Relaxed structures: Zr2CN

Films of Zr2CN with (11-20) faces were cut to different thicknesses. Each has the bulk's composition, and bare surfaces. Indices refer to the conventional cell of the ordered crystal (R-3m). On the cubic axes of the simpler crystal in which C and N aren't told apart, (11-20) is of the type {110}. The in-plane lattice was held at the bulk's, and all atoms relaxed.

Zr2CN (R-3m), relaxed in PBEsol:
{"group": "R-3m", "cell": {"a": 3.266, "c": 31.932}, "sites": [["C", "6c", 0, 0, 0.3763], ["N", "6c", 0, 0, 0.1265], ["Zr", "3a", 0, 0, 0], ["Zr", "3b", 0, 0, 0.5], ["Zr", "6c", 0, 0, 0.25]]}

The (11-20) surface of Zr2CN (R-3m), 4.9 Å film, relaxed in PBEsol:
24
Lattice="10.8098 -0.0015 0 -0.9858 5.5696 0 0 0 16.2647" pbc="T T F"
C 9.269 0.632 6.509
C 0.555 4.936 6.509
Zr 2.467 1.463 6.622
N 6.313 2.024 6.616
Zr -0.493 2.785 6.591
N 3.511 3.544 6.616
Zr 7.357 4.105 6.622
Zr 5.405 -0.001 6.655
Zr 0 0 8.132
N 3.932 0.73 8.132
Zr 7.876 1.336 8.132
C 0.986 2.116 8.132
Zr 4.912 2.784 8.132
C 8.838 3.452 8.132
Zr 1.948 4.233 8.132
N 5.892 4.838 8.132
Zr 5.405 -0.001 9.609
Zr 2.467 1.463 9.643
N 6.313 2.024 9.649
N 3.511 3.544 9.649
Zr 7.357 4.105 9.643
Zr -0.493 2.785 9.673
C 9.269 0.632 9.755
C 0.555 4.936 9.755

The (11-20) surface of Zr2CN (R-3m), 6.5 Å film, relaxed in PBEsol:
32
Lattice="10.8098 -0.0015 0 -0.9858 5.5696 0 0 0 17.897" pbc="T T F"
C 9.266 0.656 6.56
N 6.306 2.037 6.646
Zr -0.493 2.785 6.606
N 3.518 3.531 6.646
C 0.558 4.912 6.56
Zr 5.405 -0.001 6.67
Zr 2.496 1.408 6.66
Zr 7.328 4.16 6.66
Zr 0 0 8.033
Zr 7.853 1.369 8.041
C 0.997 2.101 8.032
C 8.827 3.467 8.032
Zr 1.971 4.199 8.041
N 3.937 0.719 8.082
Zr 4.912 2.784 8.08
N 5.887 4.849 8.082
Zr 5.405 -0.001 9.817
N 6.38 2.064 9.815
N 3.444 3.504 9.815
C 9.32 0.682 9.865
Zr 2.464 1.414 9.856
Zr -0.493 2.785 9.864
Zr 7.36 4.154 9.856
C 0.504 4.886 9.865
Zr 7.821 1.376 11.237
Zr 4.912 2.784 11.227
Zr 2.004 4.192 11.237
Zr 0 0 11.291
N 4.011 0.746 11.251
C 1.051 2.127 11.337
C 8.773 3.441 11.337
N 5.813 4.822 11.251

The (11-20) surface of Zr2CN (R-3m), 8.2 Å film, relaxed in PBEsol:
40
Lattice="10.8098 -0.0015 0 -0.9858 5.5696 0 0 0 19.5294" pbc="T T F"
C 9.249 0.642 6.525
C 0.575 4.926 6.525
Zr 2.472 1.393 6.643
Zr -0.493 2.785 6.59
Zr 7.352 4.175 6.643
Zr 5.405 -0.001 6.7
N 6.29 2.017 6.674
N 3.534 3.551 6.674
C 0.993 2.099 8.047
C 8.831 3.469 8.047
Zr 0 0 8.083
N 3.943 0.713 8.095
Zr 7.884 1.371 8.087
Zr 4.912 2.784 8.078
Zr 1.94 4.197 8.087
N 5.881 4.855 8.095
Zr 5.405 -0.001 9.765
C 9.311 0.678 9.765
Zr 2.455 1.408 9.765
N 6.35 2.068 9.765
Zr -0.493 2.785 9.765
N 3.474 3.501 9.765
Zr 7.369 4.16 9.765
C 0.513 4.89 9.765
Zr 0 0 11.446
N 3.943 0.713 11.435
Zr 7.884 1.371 11.443
Zr 1.94 4.197 11.443
N 5.881 4.855 11.435
C 0.993 2.099 11.482
Zr 4.912 2.784 11.451
C 8.831 3.469 11.482
Zr 5.405 -0.001 12.829
Zr 2.472 1.393 12.886
N 6.29 2.017 12.855
Zr -0.493 2.785 12.939
N 3.534 3.551 12.855
Zr 7.352 4.175 12.886
C 9.249 0.642 13.005
C 0.575 4.926 13.005
